Relaxed structures: Mg3Hg2Te5

Hydrostatic pressure was applied to Mg3Hg2Te5. The atoms and the lattice relaxed at each pressure.

Mg3Hg2Te5 (R3m), relaxed in LDA (VASP):
{"group": "R3m", "cell": {"a": 4.548, "c": 55.163}, "sites": [["Hg", "3a", 0, 0, 0.6], ["Hg", "3a", 0, 0, 0.7998], ["Mg", "3a", 0, 0, 0.0006], ["Mg", "3a", 0, 0, 0.2006], ["Mg", "3a", 0, 0, 0.4002], ["Te", "3a", 0, 0, 0.1503], ["Te", "3a", 0, 0, 0.3499], ["Te", "3a", 0, 0, 0.5492], ["Te", "3a", 0, 0, 0.7491], ["Te", "3a", 0, 0, 0.9504]]}

Mg3Hg2Te5 (R3m), relaxed in HSEsol (our DFT code):
{"group": "R3m", "cell": {"a": 4.566, "c": 55.499}, "sites": [["Hg", "3a", 0, 0, 0.6], ["Hg", "3a", 0, 0, 0.7998], ["Mg", "3a", 0, 0, 0.0005], ["Mg", "3a", 0, 0, 0.2005], ["Mg", "3a", 0, 0, 0.4002], ["Te", "3a", 0, 0, 0.1502], ["Te", "3a", 0, 0, 0.3499], ["Te", "3a", 0, 0, 0.5494], ["Te", "3a", 0, 0, 0.7492], ["Te", "3a", 0, 0, 0.9503]]}

Mg3Hg2Te5 (R3m), at 1 GPa, relaxed in HSE06 (our DFT code):
{"group": "R3m", "cell": {"a": 4.574, "c": 55.557}, "sites": [["Hg", "3a", 0, 0, 0.2003], ["Hg", "3a", 0, 0, 0.4], ["Mg", "3a", 0, 0, 0.6], ["Mg", "3a", 0, 0, 0.7995], ["Mg", "3a", 0, 0, 0.9993], ["Te", "3a", 0, 0, 0.0493], ["Te", "3a", 0, 0, 0.2511], ["Te", "3a", 0, 0, 0.4508], ["Te", "3a", 0, 0, 0.6501], ["Te", "3a", 0, 0, 0.8496]]}

Mg3Hg2Te5 (R3m), at 1 GPa, relaxed in PBEsol (our DFT code):
{"group": "R3m", "cell": {"a": 4.552, "c": 55.153}, "sites": [["Hg", "3a", 0, 0, 0.6], ["Hg", "3a", 0, 0, 0.7998], ["Mg", "3a", 0, 0, 0.0007], ["Mg", "3a", 0, 0, 0.2006], ["Mg", "3a", 0, 0, 0.4001], ["Te", "3a", 0, 0, 0.1503], ["Te", "3a", 0, 0, 0.3498], ["Te", "3a", 0, 0, 0.5492], ["Te", "3a", 0, 0, 0.749], ["Te", "3a", 0, 0, 0.9505]]}

Mg3Hg2Te5 (R3m), at 1 GPa, relaxed in r2SCAN (our DFT code):
{"group": "R3m", "cell": {"a": 4.578, "c": 55.57}, "sites": [["Hg", "3a", 0, 0, 0.5999], ["Hg", "3a", 0, 0, 0.7996], ["Mg", "3a", 0, 0, 0.0008], ["Mg", "3a", 0, 0, 0.2006], ["Mg", "3a", 0, 0, 0.4001], ["Te", "3a", 0, 0, 0.1505], ["Te", "3a", 0, 0, 0.3499], ["Te", "3a", 0, 0, 0.5491], ["Te", "3a", 0, 0, 0.7488], ["Te", "3a", 0, 0, 0.9508]]}

Mg3Hg2Te5 (R3m), at 1 GPa, relaxed in LDA (VASP):
{"group": "R3m", "cell": {"a": 4.516, "c": 54.677}, "sites": [["Hg", "3a", 0, 0, 0.2002], ["Hg", "3a", 0, 0, 0.4], ["Mg", "3a", 0, 0, 0.5998], ["Mg", "3a", 0, 0, 0.7994], ["Mg", "3a", 0, 0, 0.9993], ["Te", "3a", 0, 0, 0.0495], ["Te", "3a", 0, 0, 0.2511], ["Te", "3a", 0, 0, 0.4509], ["Te", "3a", 0, 0, 0.6502], ["Te", "3a", 0, 0, 0.8496]]}

Mg3Hg2Te5 (R3m), at 2 GPa, relaxed in HSE06 (our DFT code):
{"group": "R3m", "cell": {"a": 4.541, "c": 55.099}, "sites": [["Hg", "3a", 0, 0, 0.2003], ["Hg", "3a", 0, 0, 0.4], ["Mg", "3a", 0, 0, 0.6], ["Mg", "3a", 0, 0, 0.7994], ["Mg", "3a", 0, 0, 0.9992], ["Te", "3a", 0, 0, 0.0492], ["Te", "3a", 0, 0, 0.2512], ["Te", "3a", 0, 0, 0.4509], ["Te", "3a", 0, 0, 0.6501], ["Te", "3a", 0, 0, 0.8495]]}

Mg3Hg2Te5 (R3m), at 2 GPa, relaxed in PBEsol (our DFT code):
{"group": "R3m", "cell": {"a": 4.52, "c": 54.674}, "sites": [["Hg", "3a", 0, 0, 0.2002], ["Hg", "3a", 0, 0, 0.4], ["Mg", "3a", 0, 0, 0.5999], ["Mg", "3a", 0, 0, 0.7994], ["Mg", "3a", 0, 0, 0.9992], ["Te", "3a", 0, 0, 0.0494], ["Te", "3a", 0, 0, 0.2511], ["Te", "3a", 0, 0, 0.4509], ["Te", "3a", 0, 0, 0.6502], ["Te", "3a", 0, 0, 0.8496]]}

Mg3Hg2Te5 (R3m), at 2 GPa, relaxed in r2SCAN (our DFT code):
{"group": "R3m", "cell": {"a": 4.546, "c": 55.113}, "sites": [["Hg", "3a", 0, 0, 0.2004], ["Hg", "3a", 0, 0, 0.4001], ["Mg", "3a", 0, 0, 0.5999], ["Mg", "3a", 0, 0, 0.7994], ["Mg", "3a", 0, 0, 0.9991], ["Te", "3a", 0, 0, 0.0492], ["Te", "3a", 0, 0, 0.2513], ["Te", "3a", 0, 0, 0.451], ["Te", "3a", 0, 0, 0.6501], ["Te", "3a", 0, 0, 0.8495]]}

Mg3Hg2Te5 (R3m), at 2 GPa, relaxed in LDA (VASP):
{"group": "R3m", "cell": {"a": 4.488, "c": 54.231}, "sites": [["Hg", "3a", 0, 0, 0.6], ["Hg", "3a", 0, 0, 0.7998], ["Mg", "3a", 0, 0, 0.0008], ["Mg", "3a", 0, 0, 0.2007], ["Mg", "3a", 0, 0, 0.4002], ["Te", "3a", 0, 0, 0.1504], ["Te", "3a", 0, 0, 0.3498], ["Te", "3a", 0, 0, 0.549], ["Te", "3a", 0, 0, 0.7488], ["Te", "3a", 0, 0, 0.9506]]}

Mg3Hg2Te5 (R3m), at 4 GPa, relaxed in HSE06 (our DFT code):
{"group": "R3m", "cell": {"a": 4.487, "c": 54.275}, "sites": [["Hg", "3a", 0, 0, 0.6], ["Hg", "3a", 0, 0, 0.7996], ["Mg", "3a", 0, 0, 0.001], ["Mg", "3a", 0, 0, 0.2007], ["Mg", "3a", 0, 0, 0.4], ["Te", "3a", 0, 0, 0.1505], ["Te", "3a", 0, 0, 0.3498], ["Te", "3a", 0, 0, 0.5489], ["Te", "3a", 0, 0, 0.7486], ["Te", "3a", 0, 0, 0.9509]]}

Mg3Hg2Te5 (R3m), at 4 GPa, relaxed in PBEsol (our DFT code):
{"group": "R3m", "cell": {"a": 4.468, "c": 53.793}, "sites": [["Hg", "3a", 0, 0, 0.6], ["Hg", "3a", 0, 0, 0.7997], ["Mg", "3a", 0, 0, 0.001], ["Mg", "3a", 0, 0, 0.2008], ["Mg", "3a", 0, 0, 0.4002], ["Te", "3a", 0, 0, 0.1504], ["Te", "3a", 0, 0, 0.3497], ["Te", "3a", 0, 0, 0.5489], ["Te", "3a", 0, 0, 0.7486], ["Te", "3a", 0, 0, 0.9507]]}

Mg3Hg2Te5 (R3m), at 4 GPa, relaxed in r2SCAN (our DFT code):
{"group": "R3m", "cell": {"a": 4.491, "c": 54.29}, "sites": [["Hg", "3a", 0, 0, 0.2004], ["Hg", "3a", 0, 0, 0.4001], ["Mg", "3a", 0, 0, 0.5999], ["Mg", "3a", 0, 0, 0.7992], ["Mg", "3a", 0, 0, 0.9989], ["Te", "3a", 0, 0, 0.049], ["Te", "3a", 0, 0, 0.2516], ["Te", "3a", 0, 0, 0.4512], ["Te", "3a", 0, 0, 0.6502], ["Te", "3a", 0, 0, 0.8494]]}

Mg3Hg2Te5 (R3m), at 4 GPa, relaxed in LDA (VASP):
{"group": "R3m", "cell": {"a": 4.44, "c": 53.398}, "sites": [["Hg", "3a", 0, 0, 0.2003], ["Hg", "3a", 0, 0, 0.4], ["Mg", "3a", 0, 0, 0.5998], ["Mg", "3a", 0, 0, 0.7991], ["Mg", "3a", 0, 0, 0.9989], ["Te", "3a", 0, 0, 0.0492], ["Te", "3a", 0, 0, 0.2515], ["Te", "3a", 0, 0, 0.4512], ["Te", "3a", 0, 0, 0.6503], ["Te", "3a", 0, 0, 0.8495]]}

Mg3Hg2Te5 (R3m), at 4 GPa, relaxed in HSEsol (our DFT code):
{"group": "R3m", "cell": {"a": 4.454, "c": 53.782}, "sites": [["Hg", "3a", 0, 0, 0.6], ["Hg", "3a", 0, 0, 0.7997], ["Mg", "3a", 0, 0, 0.0009], ["Mg", "3a", 0, 0, 0.2007], ["Mg", "3a", 0, 0, 0.4001], ["Te", "3a", 0, 0, 0.1504], ["Te", "3a", 0, 0, 0.3498], ["Te", "3a", 0, 0, 0.549], ["Te", "3a", 0, 0, 0.7487], ["Te", "3a", 0, 0, 0.9506]]}
